Relaxed structures: ScNi2Si2

The amount of Co in ScNi2Si2 was varied, by putting it in place of one Ni atom in cells of 25 and 10 atoms. In each cell the atoms and the lattice relaxed.

Co substituting for Ni in ScNi2Si2 (I4/mmm), 10% Co, spin-polarized, relaxed in PBE (VASP):
{"group": "I-4", "cell": {"a": 8.528, "c": 9.609}, "sites": [["Co", "2c", 0, 0.5, 0.25], ["Ni", "2d", 0, 0.5, 0.75], ["Ni", "8g", 0.0991, 0.8006, 0.7492], ["Ni", "8g", 0.1004, 0.7991, 0.25], ["Sc", "2b", 0, 0, 0.5], ["Sc", "8g", 0.0997, 0.3004, 0.0008], ["Si", "4e", 0, 0, 0.1206], ["Si", "8g", 0.0988, 0.3014, 0.3785], ["Si", "8g", 0.1006, 0.3006, 0.621]]}

Co substituting for Ni in ScNi2Si2 (I4/mmm), 25% Co, spin-polarized, relaxed in PBE (VASP):
10
Lattice="-3.8005 -3.8005 0 3.8025 -3.8025 0 1.9003 1.9003 4.8184" pbc="T T T"
Sc -0.004 -3.797 0
Sc 0.005 -0.005 0
Si -1.9 -1.914 1.166
Si 1.901 -1.888 1.166
Ni 1.902 -3.802 2.409
Ni 0 -1.901 2.409
Ni 3.802 -1.902 2.409
Co 1.901 0 2.409
Si -0.013 -3.802 3.653
Si 0.014 0 3.653
